Monoclinic Ca2La2AlGaS8 from first principles

This crystal was derived from BaLaAlS4 (P21/m) by replacing Ba by Ca, then replacing 50% of the Al by Ga in an ordered pattern.

HSE06: hybrid DFT (VASP), gave the structure
r2SCAN: meta-GGA DFT (VASP), relaxed for itself
SevenNet-l3i5: machine-learned potential, relaxed for itself

Computing times, on virtual CPUs of a shared Intel Xeon server
Method | k-points | One run
HSE06 (VASP) | 2×2×2 | 3.9 min on 16 CPUs
r2SCAN (VASP) | 4×4×4 | 6.1 min on 8 CPUs
LAK (VASP) | 4×4×4 | 8.2 min on 4 CPUs
PBEsol0 (VASP) | 2×2×2 | 3.3 min on 12 CPUs
SevenNet-l3i5 | n/a | under 1 s on 1 CPU
One run is the wall time to compute the 14-atom cell from scratch, at fixed geometry with those k-points, plus any analysis of its bands, orbitals and charges, which differs between methods. Semilocal runs correct the energies, forces and stresses of HSE06 (VASP) for a coarse k-mesh, and a single run's time leaves them out.

A machine-learned potential finds that this structure, once disturbed, distorts and gains at least 16 meV per atom. The formation energy's elemental references include the S8 molecule. The HSE06 k-mesh is coarse, which can put its gap about 0.1 eV off.

The crystal is monoclinic (Pm). Its primitive cell in fractional coordinates:
a, b, c = 6.597, 6.661, 7.861 Å; α, β, γ = 90°, 107.22°, 90°
Ga 0.7424 0.25 0.8023
Al 0.2578 0.75 0.1983
S 0.9447 0.25 0.6195
S 0.0567 0.75 0.3775
S 0.928 0.25 0.0949
S 0.0736 0.75 0.9095
S 0.4922 0.0019 0.2545
S 0.505 0.9953 0.7441
S 0.505 0.5047 0.7441
S 0.4922 0.4981 0.2545
Ca 0.2498 0.25 0.4362
Ca 0.7558 0.75 0.5647
La 0.2785 0.25 0.9447
La 0.7184 0.75 0.055

Band gap (eV): HSE06 gives 2.48, r2SCAN gives 1.98
Formation energy (eV/atom): HSE06 gives −1.832, r2SCAN gives −1.941, SevenNet-l3i5 gives −1.678
Volume per atom (Å³): HSE06 gives 23.57, r2SCAN gives 23.57, SevenNet-l3i5 gives 23.82
Harmonic-mean electron mass (m_e): r2SCAN gives 0.578

In HSE06 the gap is indirect; the valence edge is mainly S p; the conduction edge is mainly La d and Ca d. PBEsol in the program VASP disagrees on the band gap, giving 1.31 eV. The hybrid PBEsol0 in the program VASP disagrees on the band gap, giving 3.10 eV.

At 0 K, SevenNet-l3i5 finds it unstable, with imaginary vibration at the zone centre (down to 77i cm⁻¹).